Magnetic moments of Ho3Co3Hg (Cmcm)

The starting structure is that of La3Ni3Zn (Cmcm), with La replaced by Ho, Ni replaced by Co, and Zn replaced by Hg.

VASP relaxed the atoms and the lattice in PBE, with PBE PAW potentials (Co, Ho_3, Hg), a 520 eV cutoff, Gaussian smearing of 0.1 eV and 6×3×2 k-points along the computed cell's own vectors. The spins are collinear and spin–orbit coupling is left out, so no moment has an orbital part. An atom's moment is the part within a sphere round it, so the atoms' moments needn't add up to the cell's. In a test, such moments on V to Ni lay typically 0.2 to 0.4 μB from measured ordered moments. In a test, a search of spin orders like the one below ended with antiparallel spins for three in four known antiferromagnets, and with parallel ones for seven in eight ferromagnets.

Computing times, on virtual CPUs of a shared server
Method | k-points | Work | Runs | Total CPU time
PBE (VASP) | 6×3×2 | 1 cell of 28 atoms, relaxed | 9 | 34 h
A total includes any relaxation, mostly from another method's geometry, and further runs for band edges, spin states, other properties or references, whose cells and meshes can differ.

The 4f electrons of Ho are frozen in the core, as in Ho³⁺, so no computed moment includes theirs. By Hund's rules the free ion has 10 μB, from spin and orbit together, and a crystal's field can lower that. The PBE formation energy is against the pure elements, each relaxed by the same method, and has no fitted corrections. In a test on known compounds, such values lay typically 0.05 eV per atom from measured enthalpies, and over 0.18 in one case of ten. It doesn't show whether the crystal is stable against other compounds.

The crystal is orthorhombic (Cmcm). Its 28-atom cell in fractional coordinates:
a, b, c = 4.242, 9.877, 13.029 Å; α, β, γ = 90°, 90°, 90°
Co 0.5 0.7802 0.25
Co 0.5 0.2198 0.75
Co 0.5 0.0999 0.6053
Co 0.5 0.9001 0.3947
Co 0.5 0.9001 0.1053
Co 0.5 0.0999 0.8947
Co 0 0.2802 0.25
Co 0 0.7198 0.75
Co 0 0.5999 0.6053
Co 0 0.4001 0.3947
Co 0 0.4001 0.1053
Co 0 0.5999 0.8947
Ho 0.5 0.1988 0.1035
Ho 0.5 0.8012 0.8965
Ho 0.5 0.5134 0.75
Ho 0.5 0.4866 0.25
Ho 0.5 0.8012 0.6035
Ho 0.5 0.1988 0.3965
Ho 0 0.6988 0.1035
Ho 0 0.3012 0.8965
Ho 0 0.0134 0.75
Ho 0 0.9866 0.25
Ho 0 0.3012 0.6035
Ho 0 0.6988 0.3965
Hg 0 0 0
Hg 0 0 0.5
Hg 0.5 0.5 0
Hg 0.5 0.5 0.5

Spin moments in μB, without the 4f electrons of Ho, in the same order of atoms:
PBE: 0.64 0.64 0.56 0.56 0.56 0.56 −0.64 −0.64 −0.56 −0.56 −0.56 −0.56 0.02 0.02 0.06 0.06 0.02 0.02 −0.02 −0.02 −0.06 −0.06 −0.02 −0.02 −0.02 −0.02 0.02 0.02

Property | Method and value
Net spin moment of the 28-atom cell, without the 4f electrons of Ho | PBE gives 0.00 μB
Formation energy | PBE gives −0.263 eV/atom
Volume | PBE gives 19.50 Å³ per atom

In PBE the state given has antiparallel spins that cancel, and no gap or one of under 0.1 eV. Its spins started with sizes of 2.5 μB on Co. The cell was doubled to hold this order. The crystal was first relaxed from a start with parallel spins, and two other patterns of signs were then tried at that geometry. The lower lay 14 meV per atom of Co below the first state, so it was relaxed in its turn and is the one given. The first had no atom with a moment of 0.1 μB or more, with a net moment of 0.00 μB for this cell. An order that wasn't tried may lie lower. The relaxation kept the symmetry of the atoms and their starting spins. Any distortions of under 0.02 Å were then averaged out.